Relaxed structures: MnFe2Ni9

The amount of Li in MnFe2Ni9 was varied, by putting it in place of one Ni atom (site 4 of 4) in cells of 24 and 12 atoms. In each cell the atoms and the lattice relaxed.

Li substituting for Ni (site 4 of 4) in MnFe2Ni9 (P4/mmm), 5.56% Li, spin-polarized, relaxed in PBEsol (VASP):
{"group": "I4mm", "cell": {"a": 4.961, "c": 20.857}, "sites": [["Fe", "4b", 0, 0.5, 0.1669], ["Fe", "4b", 0, 0.5, 0.3332], ["Li", "2a", 0, 0, 0.3327], ["Mn", "4b", 0, 0.5, 0.4998], ["Ni", "2a", 0, 0, 0.0003], ["Ni", "2a", 0, 0, 0.1682], ["Ni", "2a", 0, 0, 0.4992], ["Ni", "2a", 0, 0, 0.6669], ["Ni", "2a", 0, 0, 0.8327], ["Ni", "8c", 0.2487, 0.2487, 0.75], ["Ni", "8c", 0.2491, 0.2491, 0.915], ["Ni", "8c", 0.2499, 0.2499, 0.0849]]}

Li substituting for Ni (site 4 of 4) in MnFe2Ni9 (P4/mmm), 11.1% Li, spin-polarized, relaxed in PBEsol (VASP):
12
Lattice="0 -2.4985 2.4985 0 2.4985 2.4985 -10.2876 0 0" pbc="T T T"
Fe -6.849 0 0
Fe -3.434 0 0
Mn -0.008 0 0
Ni -8.537 -1.249 1.249
Ni -5.128 -1.249 1.249
Ni -1.763 -1.249 1.249
Ni -8.537 1.249 1.249
Ni -5.128 1.249 1.249
Ni -1.763 1.249 1.249
Ni -6.829 0 2.498
Li -3.443 0 2.498
Ni -0.018 0 2.498
